Relaxed structures: CsGaBiH

Films of CsGaBiH with (11-20) faces were cut to different thicknesses. Each has the bulk's composition, and bare surfaces. Indices refer to the conventional cell of the ordered crystal (P3m1). The in-plane lattice was held at the bulk's, and all atoms relaxed.

The (11-20) surface of CsGaBiH (P3m1), 6.8 Å film, relaxed in PBEsol:
12
Lattice="6.5191 0 0 0 7.8515 0 0 0 17.5329" pbc="T T F"
H 4.278 1.998 5.532
Cs 0.093 3.911 6.15
Bi 3.677 6.368 6.279
Ga 3.765 1.082 6.762
Bi 2.972 2.714 8.766
H 5.723 4.901 8.766
Ga 4.107 5.33 8.766
Cs 0.662 7.447 8.766
Ga 3.765 1.082 10.771
Bi 3.677 6.368 11.254
Cs 0.093 3.911 11.383
H 4.278 1.998 12.001

The (11-20) surface of CsGaBiH (P3m1), 6.8 Å film, relaxed in r2SCAN:
12
Lattice="6.6753 0 0 0 7.9038 0 0 0 17.5329" pbc="T T F"
H 4.234 2.02 5.467
Cs 0.123 3.892 6.088
Bi 3.833 6.438 6.272
Ga 3.846 1.107 6.73
Bi 3.111 2.727 8.766
H 5.854 4.921 8.766
Ga 4.258 5.372 8.766
Cs 0.685 7.491 8.766
Ga 3.846 1.107 10.803
Bi 3.833 6.438 11.261
Cs 0.123 3.892 11.445
H 4.234 2.02 12.066

The (11-20) surface of CsGaBiH (P3m1), 9.1 Å film, relaxed in PBEsol:
16
Lattice="6.5191 0 0 0 7.8515 0 0 0 19.7993" pbc="T T F"
H 3.885 2.008 5.4
Cs 0.196 4 6.181
Bi 3.591 6.361 6.244
Ga 3.716 1.081 6.706
Cs 0.286 7.736 8.629
Ga 4.116 5.198 8.666
H 5.763 5.064 8.794
Bi 3.176 2.575 8.871
Bi 3.176 6.501 10.928
H 5.763 1.138 11.005
Ga 4.116 1.272 11.133
Cs 0.286 3.811 11.17
Ga 3.716 5.006 13.093
Cs 0.196 0.074 13.618
Bi 3.591 2.436 13.556
H 3.885 5.933 14.4

The (11-20) surface of CsGaBiH (P3m1), 11.3 Å film, relaxed in PBEsol:
20
Lattice="6.5191 0 0 0 7.8515 0 0 0 22.0658" pbc="T T F"
H 4.019 2.018 5.412
Cs 0.04 4.002 6.136
Bi 3.482 6.394 6.263
Ga 3.716 1.11 6.712
Cs 0.317 7.758 8.643
H 5.717 5.135 8.714
Ga 4.069 5.275 8.691
Bi 3.142 2.628 8.848
Ga 4.018 1.136 11.033
H 5.661 1.147 11.033
Cs 0.044 3.823 11.033
Bi 3.095 6.386 11.033
Bi 3.142 2.628 13.218
H 5.717 5.135 13.352
Ga 4.069 5.275 13.375
Cs 0.317 7.758 13.422
Ga 3.716 1.11 15.354
Bi 3.482 6.394 15.803
Cs 0.04 4.002 15.93
H 4.019 2.018 16.654

The (11-20) surface of CsGaBiH (P3m1), 11.3 Å film, relaxed in r2SCAN:
20
Lattice="6.6753 0 0 0 7.9038 0 0 0 22.0658" pbc="T T F"
H 3.95 2.021 5.362
Cs 0.092 4.022 6.049
Bi 3.592 6.442 6.242
Ga 3.773 1.116 6.673
Cs 0.331 7.816 8.619
H 5.829 5.163 8.688
Ga 4.192 5.308 8.675
Bi 3.267 2.639 8.827
Ga 4.142 1.155 11.033
H 5.773 1.168 11.033
Cs 0.112 3.858 11.033
Bi 3.226 6.441 11.033
Bi 3.267 2.639 13.239
H 5.829 5.163 13.378
Ga 4.192 5.308 13.391
Cs 0.331 7.816 13.447
Ga 3.773 1.116 15.393
Bi 3.592 6.442 15.824
Cs 0.092 4.022 16.017
H 3.95 2.021 16.703

The (11-20) surface of CsGaBiH (P3m1), 13.6 Å film, relaxed in PBEsol:
24
Lattice="6.5191 0 0 0 7.8515 0 0 0 24.3322" pbc="T T F"
H 4.036 2.047 5.445
Cs 0.023 4.007 6.146
Bi 3.49 6.421 6.272
Ga 3.691 1.137 6.735
Cs 0.314 7.738 8.616
H 5.686 5.115 8.725
Ga 4.04 5.289 8.706
Bi 3.051 2.667 8.849
H 5.635 1.211 10.905
Ga 3.996 1.19 11.009
Bi 3.09 6.425 11.041
Cs 0.041 3.862 11.07
Bi 3.09 2.499 13.291
Ga 3.996 5.115 13.323
Cs 0.041 7.788 13.262
H 5.635 5.137 13.427
Bi 3.051 6.592 15.483
H 5.686 1.19 15.607
Ga 4.04 1.363 15.627
Cs 0.314 3.812 15.716
Ga 3.691 5.063 17.597
Bi 3.49 2.496 18.06
Cs 0.023 0.082 18.187
H 4.036 5.972 18.887

The (11-20) surface of CsGaBiH (P3m1), 13.6 Å film, relaxed in r2SCAN:
24
Lattice="6.6753 0 0 0 7.9038 0 0 0 24.3322" pbc="T T F"
H 3.963 2.047 5.379
Cs 0.051 4.024 6.04
Bi 3.577 6.465 6.237
Ga 3.745 1.136 6.682
Cs 0.309 7.804 8.584
H 5.792 5.149 8.679
Ga 4.157 5.316 8.672
Bi 3.188 2.666 8.822
H 5.749 1.229 10.922
Ga 4.122 1.209 11.021
Cs 0.113 3.896 11.046
Bi 3.214 6.481 11.018
Bi 3.214 2.529 13.314
Ga 4.122 5.161 13.312
Cs 0.113 7.848 13.286
H 5.749 5.181 13.411
Bi 3.188 6.618 15.51
H 5.792 1.197 15.653
Ga 4.157 1.364 15.66
Cs 0.309 3.852 15.748
Ga 3.745 5.088 17.65
Bi 3.577 2.513 18.095
Cs 0.051 0.072 18.292
H 3.963 5.998 18.953
